Relaxed structures: Ge2Si

In Ge2Si, one Ge atom in 20 (next to 4 Ge) was replaced by Al, As or Bi. All runs used one cell of 30 atoms, in which the atoms and the lattice relaxed.

Ge2Si (Imma), relaxed in PBEsol (GPAW):
{"group": "Imma", "cell": {"a": 3.954, "b": 3.96, "c": 16.801}, "sites": [["Ge", "4e", 0, 0.25, 0.5427], ["Ge", "4e", 0, 0.25, 0.8715], ["Si", "4e", 0, 0.25, 0.2107]]}

Al substituting for Ge (next to 4 Ge) in Ge2Si (Imma), 1 in 20, relaxed in PBEsol (GPAW):
30
Lattice="-3.9714 -7.926 0 7.9446 -3.9639 0 -1.9866 5.9449 8.382" pbc="T T T"
Si 5.968 -4.944 0.646
Si 1.977 -1.001 0.646
Si 1.976 -8.908 0.672
Si -1.986 -4.954 0.657
Si 1.998 -4.963 0.672
Ge 3.979 -8.914 2.034
Ge -0.006 -4.957 2.034
Ge 3.995 -4.969 2.037
Ge 0 -0.991 2.041
Ge 3.95 -0.977 2.037
Ge -0.001 -6.93 3.478
Ge 3.974 -6.941 3.478
Ge 0.028 -2.977 3.483
Ge 3.972 -2.973 3.471
Ge -0.028 0.996 3.483
Al 1.987 -6.936 4.91
Ge -1.975 -2.988 4.882
Ge 2.003 -2.964 4.926
Ge -2.003 0.982 4.926
Ge 1.975 1.006 4.882
Ge -1.986 -4.954 6.348
Ge -1.99 -1.017 6.338
Ge 1.99 -0.965 6.338
Ge 1.99 -4.95 6.351
Ge -1.989 2.968 6.351
Si 0.011 -4.933 7.724
Si -3.975 -0.985 7.724
Si 0 -0.991 7.718
Si 3.975 -0.996 7.724
Si -0.011 2.951 7.724

As substituting for Ge (next to 4 Ge) in Ge2Si (Imma), 1 in 20, relaxed in PBEsol (GPAW):
30
Lattice="-3.9465 -7.9113 0 7.9201 -3.9692 0 -1.9868 5.9403 8.4165" pbc="T T T"
Si 1.998 -8.912 0.643
Si 1.979 -4.948 0.643
Si 5.94 -4.962 0.667
Si -1.972 -4.945 0.652
Si 1.983 -0.987 0.667
Ge 3.965 -8.924 2.035
Ge 0.011 -4.936 2.035
Ge 3.948 -4.937 2.037
Ge 0.001 -0.99 2.041
Ge 3.975 -1.011 2.037
Ge -0.024 -6.928 3.463
Ge 4 -6.932 3.463
Ge -0.014 -2.965 3.482
Ge 3.961 -2.974 3.493
Ge 0.017 0.986 3.482
As 1.988 -6.93 4.927
Ge -1.975 -2.957 4.947
Ge 1.972 -2.972 4.909
Ge -1.969 0.993 4.909
Ge 1.978 0.978 4.947
Ge -1.972 -4.945 6.374
Ge 1.982 -4.917 6.402
Ge -1.974 -0.969 6.38
Ge 1.976 -1.01 6.38
Ge -1.979 2.938 6.402
Si -0.009 -4.962 7.769
Si -3.944 -0.99 7.766
Si 0.001 -0.99 7.761
Si 3.947 -0.989 7.766
Si 0.011 2.983 7.769

Bi substituting for Ge (next to 4 Ge) in Ge2Si (Imma), 1 in 20, relaxed in PBEsol (GPAW):
30
Lattice="-3.9747 -7.9657 0 7.9731 -3.9947 0 -1.9992 5.9802 8.4779" pbc="T T T"
Si 1.99 -8.949 0.667
Si -1.986 -4.979 0.658
Si 2.01 -5.005 0.667
Si 6.004 -4.973 0.652
Si 1.971 -1.014 0.652
Ge 3.998 -9.017 2.03
Ge 4.015 -4.959 2.027
Ge 0.003 -4.936 2.03
Ge 3.961 -1.028 2.027
Ge 0.001 -0.996 2.066
Ge -0.188 -6.965 3.382
Ge 4.189 -6.988 3.382
Ge 0.026 -2.984 3.519
Ge 3.988 -2.994 3.511
Ge -0.023 0.992 3.519
Bi 2 -6.977 4.959
Ge -1.938 -3.001 4.979
Ge 2.01 -2.941 4.951
Ge -2.008 0.948 4.951
Ge 1.94 1.009 4.979
Ge -1.986 -4.979 6.428
Ge -1.988 -1.016 6.419
Ge 1.99 -0.977 6.419
Ge 2.005 -4.791 6.551
Ge -2.003 2.799 6.551
Si -0.017 -4.955 7.848
Si -3.944 -0.99 7.845
Si 0.001 -0.996 7.81
Si 3.946 -1.003 7.845
Si 0.019 2.963 7.848
